Relaxed structures: Lu2C3N6

In Lu2C3N6, a fraction x of the Lu atoms was replaced by Sc. Every composition used one cell of 11 atoms with 2 of these sites, and the atoms and the lattice relaxed.

Lu2C3N6 (R32), relaxed in HSE06 (VASP):
{"group": "R32", "cell": {"a": 6.282, "c": 14.914}, "sites": [["C", "9d", 0, 0.2852, 0], ["Lu", "6c", 0, 0, 0.1736], ["N", "18f", 0.0069, 0.4298, 0.5917]]}

Lu2C3N6 (R32), relaxed in PBEsol (VASP):
{"group": "R32", "cell": {"a": 6.202, "c": 14.912}, "sites": [["C", "9d", 0, 0.2844, 0], ["Lu", "6c", 0, 0, 0.1732], ["N", "18f", 0.0064, 0.4317, 0.5912]]}

Lu2C3N6 (R32), relaxed in HSE12s (VASP):
{"group": "R32", "cell": {"a": 6.279, "c": 14.869}, "sites": [["C", "9d", 0, 0.2847, 0], ["Lu", "6c", 0, 0, 0.1737], ["N", "18f", 0.0073, 0.4304, 0.5919]]}

LuScC3N6 (R3), relaxed in PBEsol (VASP):
{"group": "R3", "cell": {"a": 6.063, "c": 14.739}, "sites": [["C", "9b", 0.0296, 0.2993, 0.0005], ["Lu", "3a", 0, 0, 0.8247], ["N", "9b", 0.0809, 0.3495, 0.7435], ["N", "9b", 0.1223, 0.3373, 0.9242], ["Sc", "3a", 0, 0, 0.1708]]}

LuScC3N6 (R3), relaxed in r2SCAN (VASP):
{"group": "R3", "cell": {"a": 6.099, "c": 14.719}, "sites": [["C", "9b", 0.0282, 0.402, 0.6672], ["Lu", "3a", 0, 0, 0.8235], ["N", "9b", 0.0696, 0.3502, 0.7435], ["N", "9b", 0.1319, 0.3367, 0.9246], ["Sc", "3a", 0, 0, 0.1704]]}

LuScC3N6 (R3), relaxed in HSE12s (VASP):
{"group": "R3", "cell": {"a": 6.128, "c": 14.647}, "sites": [["C", "9b", 0.0323, 0.3997, 0.6672], ["Lu", "3a", 0, 0, 0.8237], ["N", "9b", 0.0777, 0.3522, 0.7431], ["N", "9b", 0.1254, 0.3375, 0.9248], ["Sc", "3a", 0, 0, 0.1712]]}

Sc2C3N6 (R32), relaxed in PBEsol (VASP):
{"group": "R32", "cell": {"a": 5.912, "c": 14.679}, "sites": [["C", "9d", 0, 0.289, 0], ["N", "18f", 0.0029, 0.4286, 0.5896], ["Sc", "6c", 0, 0, 0.1715]]}

Sc2C3N6 (R32), relaxed in r2SCAN (VASP):
{"group": "R32", "cell": {"a": 5.943, "c": 14.729}, "sites": [["C", "9d", 0, 0.2913, 0], ["N", "18f", 0.0028, 0.4248, 0.5897], ["Sc", "6c", 0, 0, 0.1714]]}
